Crystal record: Sn4GePb3 (P3m1)

Sn4GePb3 was modelled from Sn4GeSi3 (P3m1; itself made from Si by substitution) by replacing Si by Pb.

Method
VASP relaxed the cell in r2SCAN, with PBE PAW potentials (Ge_d, Sn_d, Pb_d), a 500 eV cutoff, Gaussian smearing of 0.1 eV. A copy was also relaxed with PBEsol (VASP) and the machine-learned potential MACE-MPA-0.

Computing times, on virtual CPUs of a shared Intel Xeon server
Method | k-points | One run
r2SCAN (VASP) | 6×6×2 | not given
r2SCAN (GPAW) | 6×6×2 | 8.6 min on 6 CPUs
PBEsol (VASP) | 6×6×2 | not given
rSCAN (VASP) | 6×6×2 | not given
MACE-MPA-0 | n/a | under 1 s on 1 CPU
One run is the wall time to compute the 8-atom cell from scratch, at fixed geometry with those k-points, plus any analysis of its bands, orbitals and charges, which differs between methods.

A machine-learned potential finds that this structure, once disturbed, distorts and gains at least 26 meV per atom.

Structure
The crystal is trigonal (P3m1). Its primitive cell in extended XYZ format, in Å:
8
Lattice="4.6549 0 0 -2.3274 4.0312 0 0 0 15.36" pbc="T T T"
Pb 0 0 4.397
Pb 2.327 1.344 3.216
Pb 2.327 1.344 11.205
Ge 0 0 12.029
Sn 2.327 1.344 0.3
Sn 0 0 7.322
Sn 2.327 1.344 8.259
Sn 0 0 14.714

Stability
At 0 K, MACE-MPA-0 finds no imaginary vibration in a supercell of 32 atoms. In r2SCAN it is unstable against its elements.

Properties
Property | Method and value
Formation energy (eV/atom) | r2SCAN gives 0.147, PBEsol gives 0.194, MACE-MPA-0 gives 0.139
Volume per atom (Å³) | r2SCAN gives 36.03, PBEsol gives 35.49, MACE-MPA-0 gives 36.40
Bulk modulus (GPa) | MACE-MPA-0 gives 33

It has no band gap in r2SCAN. r2SCAN-L in the program VASP has no result, as it failed a test of convergence.